Relaxed structures: Cd2AlIn3O8

In Cd2AlIn3O8, every O atom was replaced by S or Se. Each began in the structure of Cd2AlIn3O8, and the atoms and the lattice relaxed within its symmetry.

Cd2AlIn3O8 (R-3m), relaxed in r2SCAN+rVV10:
{"group": "R-3m", "cell": {"a": 6.405, "c": 15.214}, "sites": [["Al", "3a", 0, 0, 0], ["Cd", "6c", 0, 0, 0.3784], ["In", "9d", 0, 0.5, 0.5], ["O", "6c", 0, 0, 0.2374], ["O", "18h", 0.0518, 0.5259, 0.7455]]}

Cd2AlIn3S8 (R-3m), relaxed in PBEsol:
{"group": "R-3m", "cell": {"a": 7.584, "c": 18.452}, "sites": [["Al", "3a", 0, 0, 0], ["Cd", "6c", 0, 0, 0.3759], ["In", "9d", 0, 0.5, 0.5], ["S", "6c", 0, 0, 0.2404], ["S", "18h", 0.0353, 0.5176, 0.7473]]}

Cd2AlIn3S8 (R-3m), relaxed in r2SCAN:
{"group": "R-3m", "cell": {"a": 7.633, "c": 18.549}, "sites": [["Al", "3a", 0, 0, 0], ["Cd", "6c", 0, 0, 0.376], ["In", "9d", 0, 0.5, 0.5], ["S", "6c", 0, 0, 0.2402], ["S", "18h", 0.0359, 0.5179, 0.7475]]}

Cd2AlIn3S8 (R-3m), relaxed in r2SCAN+rVV10:
{"group": "R-3m", "cell": {"a": 7.604, "c": 18.473}, "sites": [["Al", "3a", 0, 0, 0], ["Cd", "6c", 0, 0, 0.3762], ["In", "9d", 0, 0.5, 0.5], ["S", "6c", 0, 0, 0.2405], ["S", "18h", 0.0355, 0.5177, 0.7475]]}

Cd2AlIn3Se8 (R-3m), relaxed in PBEsol:
{"group": "R-3m", "cell": {"a": 7.956, "c": 19.397}, "sites": [["Al", "3a", 0, 0, 0], ["Cd", "6c", 0, 0, 0.3756], ["In", "9d", 0, 0.5, 0.5], ["Se", "6c", 0, 0, 0.2406], ["Se", "18h", 0.0337, 0.5168, 0.7478]]}

Cd2AlIn3Se8 (R-3m), relaxed in r2SCAN:
{"group": "R-3m", "cell": {"a": 8.005, "c": 19.499}, "sites": [["Al", "3a", 0, 0, 0], ["Cd", "6c", 0, 0, 0.3756], ["In", "9d", 0, 0.5, 0.5], ["Se", "6c", 0, 0, 0.2405], ["Se", "18h", 0.0339, 0.517, 0.748]]}

Cd2AlIn3Se8 (R-3m), relaxed in r2SCAN+rVV10:
{"group": "R-3m", "cell": {"a": 7.968, "c": 19.406}, "sites": [["Al", "3a", 0, 0, 0], ["Cd", "6c", 0, 0, 0.3759], ["In", "9d", 0, 0.5, 0.5], ["Se", "6c", 0, 0, 0.2408], ["Se", "18h", 0.0334, 0.5167, 0.748]]}
